Crystal record: AuInTe2 (R3m)

The starting structure is that of CdTe (F-43m), with Cd replaced by equal parts of Au and In in one ordered arrangement.

How was it computed?
We optimised the atoms and lattice with plane-wave PBE in GPAW, keeping the symmetry. For comparison we relaxed it with the machine-learned potential PET-OMAD-S.

Computing times, on virtual CPUs of a shared server
Method | k-points | One run
PBE (GPAW) | 9×9×9 | 7.3 min on 2 CPUs
PET-OMAD-S | n/a | under 1 s on 1 CPU
One run is the wall time to compute the 4-atom cell from scratch, at fixed geometry with those k-points, plus any analysis of its bands, orbitals and charges, which differs between methods.

The density of states is a broadened average over interpolated bands, and can be 20% or more from the value at the Fermi level itself. The Fermi velocity is from interpolated bands, which at times puts it 10 to 20% too low.

What does the calculation predict?
Formation energy (eV/atom): PBE gives −0.227, PET-OMAD-S gives −0.124
Volume per atom (Å³): PBE gives 34.57, PET-OMAD-S gives 32.92
Bulk modulus (GPa): PET-OMAD-S gives 46
Density of states at E_F (states/eV per atom): PBE gives 0.24
Highest phonon at Γ (cm⁻¹): PBE gives 165, PET-OMAD-S gives 177
Mean Fermi velocity (10⁵ m/s): PBE gives 4.0

It has no band gap in PBE.

What is known of its stability?
At 0 K, PBE finds no imaginary vibration at the zone centre.

Where are the atoms?
The crystal is trigonal (R3m). Its primitive cell in extended XYZ format, in Å:
4
Lattice="-4.6229 0 0 2.3114 -4.0035 0 2.3114 1.3345 7.471" pbc="T T T"
In -2.311 -1.335 3.529
Te 0 -2.669 4.75
Te -2.311 -1.335 0.718
Au 0 0 0.341